Relaxed structures: MgZnO2

A uniaxial stress strained MgZnO2 along [100]. Positive strain is tensile. Indices refer to the conventional cell of the ordered crystal (Cm). On the hexagonal axes of the simpler crystal in which Mg and Zn aren't told apart, [100] is of the type <10-12>. The atoms and the rest of the lattice relaxed, so that the only stress is the imposed one.

MgZnO2 (Cm), -1.5% uniaxial strain along [100], relaxed in PBE (VASP):
{"group": "Cm", "cell": {"a": 11.693, "b": 3.319, "c": 5.679, "beta": 117.66}, "sites": [["Mg", "2a", 0.0022, 0, 0.6749], ["Mg", "2a", 0.2529, 0.5, 0.0871], ["O", "2a", 0.0556, 0, 0.3895], ["O", "2a", 0.061, 0.5, 0.8892], ["O", "2a", 0.3059, 0, 0.9748], ["O", "2a", 0.3104, 0.5, 0.4755], ["Zn", "2a", 0.0009, 0.5, 0.1648], ["Zn", "2a", 0.2505, 0, 0.5836]]}

MgZnO2 (Cm), -0.75% uniaxial strain along [100], relaxed in PBE (VASP):
{"group": "Cm", "cell": {"a": 11.782, "b": 3.312, "c": 5.677, "beta": 117.89}, "sites": [["Mg", "2a", 0.0017, 0, 0.6741], ["Mg", "2a", 0.2524, 0.5, 0.0863], ["O", "2a", 0.0561, 0, 0.3907], ["O", "2a", 0.0613, 0.5, 0.8901], ["O", "2a", 0.3064, 0, 0.9754], ["O", "2a", 0.3108, 0.5, 0.4758], ["Zn", "2a", 0.0006, 0.5, 0.164], ["Zn", "2a", 0.2502, 0, 0.583]]}

MgZnO2 (Cm), +0.75% uniaxial strain along [100], relaxed in PBE (VASP):
{"group": "Cm", "cell": {"a": 11.953, "b": 3.296, "c": 5.676, "beta": 118.31}, "sites": [["Mg", "2a", 0.2485, 0, 0.5818], ["Mg", "2a", 0.4991, 0.5, 0.6706], ["O", "2a", 0.1886, 0, 0.8537], ["O", "2a", 0.1926, 0.5, 0.362], ["O", "2a", 0.4382, 0, 0.7682], ["O", "2a", 0.4428, 0.5, 0.2788], ["Zn", "2a", 0.0002, 0.5, 0.1627], ["Zn", "2a", 0.2505, 0.5, 0.0828]]}

MgZnO2 (Cm), +1.5% uniaxial strain along [100], relaxed in PBE (VASP):
{"group": "Cm", "cell": {"a": 11.956, "b": 3.289, "c": 5.676, "beta": 117.8}, "sites": [["Mg", "2a", 0.0005, 0, 0.3295], ["Mg", "2a", 0.251, 0.5, 0.4181], ["O", "2a", 0.0576, 0, 0.7211], ["O", "2a", 0.0621, 0.5, 0.2315], ["O", "2a", 0.3078, 0, 0.6382], ["O", "2a", 0.3117, 0.5, 0.1465], ["Zn", "2a", 0.2492, 0, 0.9172], ["Zn", "2a", 0.4995, 0, 0.8375]]}

MgZnO2 (Cm), +1.5% uniaxial strain along [100], other dimensions held, relaxed in PBE (VASP):
{"group": "Cm", "cell": {"a": 12.002, "b": 3.303, "c": 5.696, "beta": 118.06}, "sites": [["Mg", "2a", 0.0006, 0, 0.3294], ["Mg", "2a", 0.2512, 0.5, 0.4181], ["O", "2a", 0.0575, 0, 0.7213], ["O", "2a", 0.0619, 0.5, 0.2316], ["O", "2a", 0.3077, 0, 0.6382], ["O", "2a", 0.3115, 0.5, 0.1464], ["Zn", "2a", 0.2494, 0, 0.9171], ["Zn", "2a", 0.4997, 0, 0.8374]]}
